Crystal record: Ba8Ni3Pt (R-3m)

This crystal was built from Ba2Pt (R-3m) by replacing 75% of the Pt by Ni in an ordered pattern.

How was it computed?
The geometry is from r2SCAN (500 eV cutoff) under symmetry constraints. Values from the hybrid HSE06 and PBEsol follow a separate relaxation.

Computing times, on virtual CPUs of a shared Intel Xeon server
Method | k-points | One run
r2SCAN | 5×5×5 | 2.9 min on 2 CPUs
PBEsol | 5×5×5 | 3.4 min on 2 CPUs
r2SCAN+rVV10 | 5×5×5 | 75 s on 2 CPUs
HSE06 | 5×5×5 | 3 min on 12 CPUs
HISS | 5×5×5 | 2.4 min on 12 CPUs
One run is the wall time to compute the 12-atom cell from scratch, at fixed geometry with those k-points, plus any analysis of its bands, orbitals and charges, which differs between methods.

The properties listed below are for a state with no moment on Ni. HSE06 tends to make a metal's bands too wide and its moments too large, so a GGA is often nearer to measurement. The density of states is a broadened average over interpolated bands, and can be 20% or more from the value at the Fermi level itself. The k-mesh alone can make changes of about 3% in the density of states, so its trend here is hardly resolved.

What does the calculation predict?
Property | Method and value
Formation energy (eV/atom) | r2SCAN gives −0.112, HSE06 gives −0.158, PBEsol gives −0.110
Volume per atom (Å³) | r2SCAN gives 43.96, HSE06 gives 44.49, PBEsol gives 40.30
Bulk modulus (GPa) | PBEsol gives 14
Density of states within 0.4 eV of E_F (states/eV per atom) | r2SCAN gives 0.64, HSE06 gives 0.54, PBEsol gives 0.63

It has no band gap in r2SCAN. It has none in HSE06 or HISS either.

What is known of its stability?
At 0 K, r2SCAN finds no imaginary vibration at the zone centre, though the machine-learned potential SevenNet-0 finds it unstable, with imaginary vibration at the zone centre (down to 44i cm⁻¹).

Where are the atoms?
The crystal is trigonal (R-3m). Its primitive cell in extended XYZ format, in Å:
12
Lattice="0 5.219 7.4549 -4.5198 -2.6095 7.4549 4.5198 -2.6095 7.4549" pbc="T T T"
Ba -2.26 1.322 13.243
Ba 2.26 1.305 13.253
Ba 0.015 -2.618 13.243
Ba -0.015 -0.009 5.788
Ba 0.015 0.009 16.577
Ba -0.015 2.618 9.122
Ba -2.26 -1.305 9.111
Ba 2.26 -1.322 9.122
Ni 0 0 0
Ni 0 -2.61 7.455
Ni -2.26 1.305 7.455
Pt 2.26 1.305 7.455